Relaxed structures: Ta3Tl

Hydrostatic pressure was applied to Ta3Tl. The atoms and the lattice relaxed at each pressure.

Ta3Tl (P4/mmm), relaxed in LDA (VASP):
{"group": "P4/mmm", "cell": {"a": 3.405, "c": 6.304}, "sites": [["Ta", "1a", 0, 0, 0], ["Ta", "2h", 0.5, 0.5, 0.2285], ["Tl", "1b", 0, 0, 0.5]]}

Ta3Tl (P4/mmm), relaxed in vdW-DF3-opt1 (Quantum ESPRESSO):
{"group": "P4/mmm", "cell": {"a": 3.428, "c": 6.375}, "sites": [["Ta", "1a", 0, 0, 0], ["Ta", "2h", 0.5, 0.5, 0.227], ["Tl", "1b", 0, 0, 0.5]]}

Ta3Tl (P4/mmm), relaxed in r2SCAN+rVV10+SOC (our DFT code):
{"group": "P4/mmm", "cell": {"a": 3.437, "c": 6.304}, "sites": [["Ta", "1a", 0, 0, 0], ["Ta", "2h", 0.5, 0.5, 0.2325], ["Tl", "1b", 0, 0, 0.5]]}

Ta3Tl (P4/mmm), at 1.5 GPa, relaxed in r2SCAN (our DFT code):
{"group": "P4/mmm", "cell": {"a": 3.441, "c": 6.342}, "sites": [["Ta", "1a", 0, 0, 0], ["Ta", "2h", 0.5, 0.5, 0.2294], ["Tl", "1b", 0, 0, 0.5]]}

Ta3Tl (P4/mmm), at 1.5 GPa, relaxed in PBEsol (our DFT code):
{"group": "P4/mmm", "cell": {"a": 3.417, "c": 6.319}, "sites": [["Ta", "1a", 0, 0, 0], ["Ta", "2h", 0.5, 0.5, 0.2293], ["Tl", "1b", 0, 0, 0.5]]}

Ta3Tl (P4/mmm), at 1.5 GPa, relaxed in vdW-DF3-opt1 (Quantum ESPRESSO):
{"group": "P4/mmm", "cell": {"a": 3.42, "c": 6.348}, "sites": [["Ta", "1a", 0, 0, 0], ["Ta", "2h", 0.5, 0.5, 0.2278], ["Tl", "1b", 0, 0, 0.5]]}

Ta3Tl (P4/mmm), at 1.5 GPa, relaxed in r2SCAN+rVV10+SOC (our DFT code):
{"group": "P4/mmm", "cell": {"a": 3.429, "c": 6.283}, "sites": [["Ta", "1a", 0, 0, 0], ["Ta", "2h", 0.5, 0.5, 0.2332], ["Tl", "1b", 0, 0, 0.5]]}

Ta3Tl (P4/mmm), at 1.5 GPa, relaxed in HSE06 (our DFT code):
{"group": "P4/mmm", "cell": {"a": 3.436, "c": 6.338}, "sites": [["Ta", "1a", 0, 0, 0], ["Ta", "2h", 0.5, 0.5, 0.2309], ["Tl", "1b", 0, 0, 0.5]]}

Ta3Tl (P4/mmm), at 1.5 GPa, relaxed in HISS (our DFT code):
{"group": "P4/mmm", "cell": {"a": 3.432, "c": 6.303}, "sites": [["Ta", "1a", 0, 0, 0], ["Ta", "2h", 0.5, 0.5, 0.2323], ["Tl", "1b", 0, 0, 0.5]]}

Ta3Tl (P4/mmm), at 3 GPa, relaxed in r2SCAN (our DFT code):
{"group": "P4/mmm", "cell": {"a": 3.433, "c": 6.319}, "sites": [["Ta", "1a", 0, 0, 0], ["Ta", "2h", 0.5, 0.5, 0.2302], ["Tl", "1b", 0, 0, 0.5]]}

Ta3Tl (P4/mmm), at 3 GPa, relaxed in PBEsol (our DFT code):
{"group": "P4/mmm", "cell": {"a": 3.409, "c": 6.295}, "sites": [["Ta", "1a", 0, 0, 0], ["Ta", "2h", 0.5, 0.5, 0.2301], ["Tl", "1b", 0, 0, 0.5]]}

Ta3Tl (P4/mmm), at 3 GPa, relaxed in vdW-DF3-opt1 (Quantum ESPRESSO):
{"group": "P4/mmm", "cell": {"a": 3.413, "c": 6.322}, "sites": [["Ta", "1a", 0, 0, 0], ["Ta", "2h", 0.5, 0.5, 0.2286], ["Tl", "1b", 0, 0, 0.5]]}

Ta3Tl (P4/mmm), at 3 GPa, relaxed in r2SCAN+rVV10+SOC (our DFT code):
{"group": "P4/mmm", "cell": {"a": 3.421, "c": 6.264}, "sites": [["Ta", "1a", 0, 0, 0], ["Ta", "2h", 0.5, 0.5, 0.2337], ["Tl", "1b", 0, 0, 0.5]]}

Ta3Tl (P4/mmm), at 3 GPa, relaxed in HSE06 (our DFT code):
{"group": "P4/mmm", "cell": {"a": 3.428, "c": 6.317}, "sites": [["Ta", "1a", 0, 0, 0], ["Ta", "2h", 0.5, 0.5, 0.2316], ["Tl", "1b", 0, 0, 0.5]]}

Ta3Tl (P4/mmm), at 3 GPa, relaxed in HISS (our DFT code):
{"group": "P4/mmm", "cell": {"a": 3.423, "c": 6.285}, "sites": [["Ta", "1a", 0, 0, 0], ["Ta", "2h", 0.5, 0.5, 0.2329], ["Tl", "1b", 0, 0, 0.5]]}

Ta3Tl (P4/mmm), at 4.5 GPa, relaxed in r2SCAN (our DFT code):
{"group": "P4/mmm", "cell": {"a": 3.425, "c": 6.298}, "sites": [["Ta", "1a", 0, 0, 0], ["Ta", "2h", 0.5, 0.5, 0.2309], ["Tl", "1b", 0, 0, 0.5]]}

Ta3Tl (P4/mmm), at 4.5 GPa, relaxed in PBEsol (our DFT code):
{"group": "P4/mmm", "cell": {"a": 3.402, "c": 6.272}, "sites": [["Ta", "1a", 0, 0, 0], ["Ta", "2h", 0.5, 0.5, 0.2308], ["Tl", "1b", 0, 0, 0.5]]}

Ta3Tl (P4/mmm), at 4.5 GPa, relaxed in LDA (VASP):
{"group": "P4/mmm", "cell": {"a": 3.383, "c": 6.231}, "sites": [["Ta", "1a", 0, 0, 0], ["Ta", "2h", 0.5, 0.5, 0.2307], ["Tl", "1b", 0, 0, 0.5]]}

Ta3Tl (P4/mmm), at 4.5 GPa, relaxed in vdW-DF3-opt1 (Quantum ESPRESSO):
{"group": "P4/mmm", "cell": {"a": 3.405, "c": 6.297}, "sites": [["Ta", "1a", 0, 0, 0], ["Ta", "2h", 0.5, 0.5, 0.2294], ["Tl", "1b", 0, 0, 0.5]]}

Ta3Tl (P4/mmm), at 4.5 GPa, relaxed in r2SCAN+rVV10+SOC (our DFT code):
{"group": "P4/mmm", "cell": {"a": 3.413, "c": 6.244}, "sites": [["Ta", "1a", 0, 0, 0], ["Ta", "2h", 0.5, 0.5, 0.2343], ["Tl", "1b", 0, 0, 0.5]]}

Ta3Tl (P4/mmm), at 4.5 GPa, relaxed in HSE06 (our DFT code):
{"group": "P4/mmm", "cell": {"a": 3.42, "c": 6.296}, "sites": [["Ta", "1a", 0, 0, 0], ["Ta", "2h", 0.5, 0.5, 0.2323], ["Tl", "1b", 0, 0, 0.5]]}

Ta3Tl (P4/mmm), at 4.5 GPa, relaxed in HISS (our DFT code):
{"group": "P4/mmm", "cell": {"a": 3.416, "c": 6.266}, "sites": [["Ta", "1a", 0, 0, 0], ["Ta", "2h", 0.5, 0.5, 0.2334], ["Tl", "1b", 0, 0, 0.5]]}
